KCu2PSe4 (I222)

This crystal was built from KAu2PSe4 (I222) by replacing Au by Cu.

r2SCAN: meta-GGA DFT (VASP), gave the structure
HSE06: hybrid DFT (VASP), relaxed for itself
PBEsol: plane-wave DFT (VASP), relaxed for itself
SevenNet-l3i5: machine-learned potential, relaxed for itself

Computing times, on virtual CPUs of a shared Intel Xeon server
Method | k-points | One run
r2SCAN (VASP) | 5×5×5 | not given
r2SCAN (GPAW) | 5×5×5 | 3 min on 4 CPUs
PBEsol (VASP) | 5×5×5 | not given
rSCAN (GPAW) | 5×5×5 | 5.5 min on 2 CPUs
MGGAC (VASP) | 5×5×5 | not given
HSE06 (VASP) | 3×3×3 | not given
SevenNet-l3i5 | n/a | under 1 s on 1 CPU
One run is the wall time to compute the 8-atom cell from scratch, at fixed geometry with those k-points, plus any analysis of its bands, orbitals and charges, which differs between methods. Semilocal runs correct the energies, forces and stresses of HSE06 (VASP) for a coarse k-mesh, and a single run's time leaves them out.

A machine-learned potential finds that this structure, once disturbed, distorts and gains at least 12 meV per atom. The formation energy's elemental references include orthorhombic P. The HSE06 k-mesh is coarse, which can put its gap about 0.05 eV off.

The crystal is orthorhombic, I222 (No. 23), with a = 6.331 Å, b = 7.638 Å, c = 8.424 Å. Its sites are P 2c (0, 0, 1/2); K 2a (0, 0, 0); Se 8k (0.202, 0.171, 0.348); Cu 4j (0, 1/2, 0.155). K has 8 Se at 3.39 to 3.45 Å; P has 4 Se at 2.23 Å.

At 0 K, PBEsol finds it unstable, with imaginary vibration at the zone centre (down to 46i cm⁻¹).

Property | Method and value
Band gap (eV) | r2SCAN gives 0.58, HSE06 gives 1.70, PBEsol gives 0.06
Formation energy (eV/atom) | r2SCAN gives −0.440, HSE06 gives −0.488, PBEsol gives −0.315, SevenNet-l3i5 gives −0.366
Volume per atom (Å³) | r2SCAN gives 25.46, HSE06 gives 26.40, PBEsol gives 24.05, SevenNet-l3i5 gives 25.99
Harmonic-mean electron mass (m_e) | r2SCAN gives 0.660, HSE06 gives 0.713
Harmonic-mean hole mass (m_e) | r2SCAN gives 0.57, HSE06 gives 0.59
Highest TO phonon at Γ (cm⁻¹) | PBEsol gives 407, SevenNet-l3i5 gives 362

In r2SCAN the gap is direct; the valence edge is mainly Cu d and Se p; the conduction edge is mainly Se p, P s and Cu d.